W6B3C (Amm2)

This crystal was built from Mo3B2 (P4/mbm) by replacing 25% of the B by C in an ordered pattern, then replacing Mo by W.

r2SCAN: meta-GGA DFT (our DFT code), gave the structure
HSE06: hybrid DFT (our DFT code), relaxed for itself
PBEsol: plane-wave DFT (our DFT code), relaxed for itself
MACE-MPA-0: machine-learned potential, relaxed for itself

Computing times, on virtual CPUs of a shared AMD EPYC server
Method | k-points | One run
r2SCAN (our DFT code) | 6×6×11 | 76 s on 1 CPU
r2SCAN (VASP) | 6×6×11 | not given
PBEsol (our DFT code) | 6×6×11 | 48 s on 1 CPU
r2SCAN+SOC (our DFT code) | 6×6×11 | 1.9 min on 8 CPUs
MS-B86bl (VASP) | 6×6×11 | not given
HSE06 (our DFT code) | 6×6×10 | 69 s on 6 CPUs
HSE12 (our DFT code) | 6×6×10 | 88 s on 6 CPUs
MACE-MPA-0 | n/a | under 1 s on 1 CPU
One run is the wall time to compute the 10-atom cell from scratch, at fixed geometry with those k-points, plus any analysis of its bands, orbitals and charges, which differs between methods.

The formation energy's elemental references include diamond-cubic C. HSE06 tends to make a metal's bands too wide and its moments too large, so a GGA is often nearer to measurement. The density of states is a broadened average over interpolated bands, and can be 20% or more from the value at the Fermi level itself.

The crystal is orthorhombic (Amm2). Its primitive cell in extended XYZ format, in Å:
10
Lattice="6.078 0.1161 0 0.1161 6.078 0 0 0 3.0953" pbc="T T T"
C 2.281 5.262 0
B 3.904 0.923 0
B 0.824 2.271 0
B 5.368 3.921 0
W 0.155 6.07 0
W 3.089 3.136 0
W 1.012 3.993 1.548
W 5.137 2.156 1.548
W 2.098 1.023 1.548
W 4.12 5.195 1.548

Formation energy (eV/atom): r2SCAN gives −0.052, HSE06 gives −0.038, PBEsol gives −0.107, MACE-MPA-0 gives −0.108
Volume per atom (Å³): r2SCAN gives 11.43, HSE06 gives 11.33, PBEsol gives 11.31, MACE-MPA-0 gives 11.33
Bulk modulus (GPa): PBEsol gives 345, MACE-MPA-0 gives 392
Density of states at E_F (states/eV per atom): r2SCAN gives 0.47, HSE06 gives 0.40, PBEsol gives 0.49
Shear modulus (GPa): PBEsol gives 133, MACE-MPA-0 gives 122
Debye temperature from elasticity (K): PBEsol gives 418, MACE-MPA-0 gives 403

It has no band gap in r2SCAN, and the states at the Fermi level are mainly W d. It has none in HSE06 or HSE12 either.

At 0 K, r2SCAN finds no imaginary vibration at the zone centre.